Relaxed structures: GaVC2

In GaVC2, every V atom was replaced by Nb or Ta. Each began in the structure of GaVC2, and the atoms and the lattice relaxed within its symmetry.

GaVC2 (P3m1), relaxed in PBE (VASP):
{"group": "P3m1", "cell": {"a": 3.286, "c": 15.819}, "sites": [["C", "1a", 0, 0, 0.3779], ["C", "1a", 0, 0, 0.8861], ["C", "1b", "1/3", "2/3", 0.041], ["C", "1b", "1/3", "2/3", 0.7098], ["C", "1c", "2/3", "1/3", 0.1988], ["C", "1c", "2/3", "1/3", 0.5299], ["Ga", "1b", "1/3", "2/3", 0.8368], ["Ga", "1c", "2/3", "1/3", 0.3391], ["Ga", "1c", "2/3", "1/3", 0.6677], ["V", "1a", 0, 0, 0.4954], ["V", "1a", 0, 0, 0.9998], ["V", "1b", "1/3", "2/3", 0.1639]]}

GaVC2 (P3m1), relaxed in revPBE (GPAW):
{"group": "P3m1", "cell": {"a": 3.326, "c": 15.999}, "sites": [["C", "1a", 0, 0, 0.3786], ["C", "1a", 0, 0, 0.8885], ["C", "1b", "1/3", "2/3", 0.0414], ["C", "1b", "1/3", "2/3", 0.7101], ["C", "1c", "2/3", "1/3", 0.1974], ["C", "1c", "2/3", "1/3", 0.5284], ["Ga", "1b", "1/3", "2/3", 0.8376], ["Ga", "1c", "2/3", "1/3", 0.3376], ["Ga", "1c", "2/3", "1/3", 0.6664], ["V", "1a", 0, 0, 0.0013], ["V", "1a", 0, 0, 0.4952], ["V", "1b", "1/3", "2/3", 0.1636]]}

GaNbC2 (P3m1), relaxed in revPBE (GPAW):
{"group": "P3m1", "cell": {"a": 3.444, "c": 16.538}, "sites": [["C", "1a", 0, 0, 0.3772], ["C", "1a", 0, 0, 0.8766], ["C", "1b", "1/3", "2/3", 0.0386], ["C", "1b", "1/3", "2/3", 0.7078], ["C", "1c", "2/3", "1/3", 0.2039], ["C", "1c", "2/3", "1/3", 0.5349], ["Ga", "1b", "1/3", "2/3", 0.8321], ["Ga", "1c", "2/3", "1/3", 0.3435], ["Ga", "1c", "2/3", "1/3", 0.6733], ["Nb", "1a", 0, 0, 0.4989], ["Nb", "1a", 0, 0, 0.9938], ["Nb", "1b", "1/3", "2/3", 0.1655]]}

GaTaC2 (P3m1), relaxed in revPBE (GPAW):
{"group": "P3m1", "cell": {"a": 3.444, "c": 16.606}, "sites": [["C", "1a", 0, 0, 0.3771], ["C", "1a", 0, 0, 0.8763], ["C", "1b", "1/3", "2/3", 0.0381], ["C", "1b", "1/3", "2/3", 0.7083], ["C", "1c", "2/3", "1/3", 0.2042], ["C", "1c", "2/3", "1/3", 0.5355], ["Ga", "1b", "1/3", "2/3", 0.8323], ["Ga", "1c", "2/3", "1/3", 0.3433], ["Ga", "1c", "2/3", "1/3", 0.6731], ["Ta", "1a", 0, 0, 0.4987], ["Ta", "1a", 0, 0, 0.9942], ["Ta", "1b", "1/3", "2/3", 0.1652]]}

GaTaC2 (P3m1), held on the lattice of GaVC2, relaxed in PBE (VASP):
{"group": "P3m1", "cell": {"a": 3.286, "c": 15.818}, "sites": [["C", "1a", 0, 0, 0.3761], ["C", "1a", 0, 0, 0.8668], ["C", "1b", "1/3", "2/3", 0.0376], ["C", "1b", "1/3", "2/3", 0.7066], ["C", "1c", "2/3", "1/3", 0.2122], ["C", "1c", "2/3", "1/3", 0.5435], ["Ga", "1b", "1/3", "2/3", 0.8307], ["Ga", "1c", "2/3", "1/3", 0.3428], ["Ga", "1c", "2/3", "1/3", 0.6733], ["Ta", "1a", 0, 0, 0.5003], ["Ta", "1a", 0, 0, 0.9896], ["Ta", "1b", "1/3", "2/3", 0.1667]]}

GaTaC2 (P3m1), held on the lattice of GaVC2, relaxed in revPBE (GPAW):
{"group": "P3m1", "cell": {"a": 3.326, "c": 16.0}, "sites": [["C", "1a", 0, 0, 0.3764], ["C", "1a", 0, 0, 0.8715], ["C", "1b", "1/3", "2/3", 0.0384], ["C", "1b", "1/3", "2/3", 0.7067], ["C", "1c", "2/3", "1/3", 0.2097], ["C", "1c", "2/3", "1/3", 0.54], ["Ga", "1b", "1/3", "2/3", 0.8312], ["Ga", "1c", "2/3", "1/3", 0.3419], ["Ga", "1c", "2/3", "1/3", 0.6716], ["Ta", "1a", 0, 0, 0.4995], ["Ta", "1a", 0, 0, 0.9924], ["Ta", "1b", "1/3", "2/3", 0.1667]]}
